Crystal record: Ca2Mg4AsBi3 (Cm)

The starting structure is that of CaMg2Bi2 (P-3m1), with 1/4 of the Bi replaced by As in one ordered arrangement.

How was it computed?
VASP relaxed the cell in PBE, with PBE PAW potentials (Mg, Ca_sv, As, Bi_d), a 450 eV cutoff, Gaussian smearing of 0.02 eV. That geometry also served for the hybrid HSE06@PBE (GPAW). A copy was also relaxed with the machine-learned potential MACE-MPA-0.

Computing times, on virtual CPUs of a shared server
Method | k-points | One run
PBE (VASP) | 6×4×6 | not given
SCAN (VASP) | 6×4×6 | not given
HSE06@PBE (GPAW) | 3×2×3 | 5 min on 4 CPUs
MACE-MPA-0 | n/a | under 1 s on 1 CPU
One run is the wall time to compute the 10-atom cell from scratch, at fixed geometry with those k-points, plus any analysis of its bands, orbitals and charges, which differs between methods.

Spin-orbit coupling is left out of the properties listed below, though the crystal holds Bi.

Where are the atoms?
data_Ca2Mg4AsBi3
_symmetry_space_group_name_H-M 'Cm'
_symmetry_Int_Tables_number 8
_cell_length_a 17.193
_cell_length_b 4.686
_cell_length_c 8.116
_cell_angle_alpha 90
_cell_angle_beta 117.99
_cell_angle_gamma 90
loop_
_atom_site_label
_atom_site_fract_x
_atom_site_fract_y
_atom_site_fract_z
Mg1 0.3121 0 0.9736
Mg2 0.6808 0 0.0298
Mg3 0.8093 0 0.4814
Mg4 0.1831 0 0.5036
Ca1 0.0049 0 0.0185
Ca2 0.5044 0 0.4871
As1 0.627 0 0.2955
Bi1 0.8779 0 0.2138
Bi2 0.118 0 0.7849
Bi3 0.3825 0 0.7118

What does the calculation predict?
Property | PBE | HSE06@PBE | MACE-MPA-0
Band gap (eV) | 0.45 | 1.01 | n/a
Formation energy (eV/atom) | −0.628 | n/a | −0.618
Volume per atom (Å³) | 28.87 | n/a | 28.87
Bulk modulus (GPa) | n/a | n/a | 38

In PBE the gap is direct; the valence edge is mainly Bi p; the conduction edge is mainly Bi s, As s and Mg s. Local-orbital rev-vdW-DF2 in the program CP2K has no result, as it failed a test of convergence.

What is known of its stability?
At 0 K, PBE finds no imaginary vibration at the zone centre.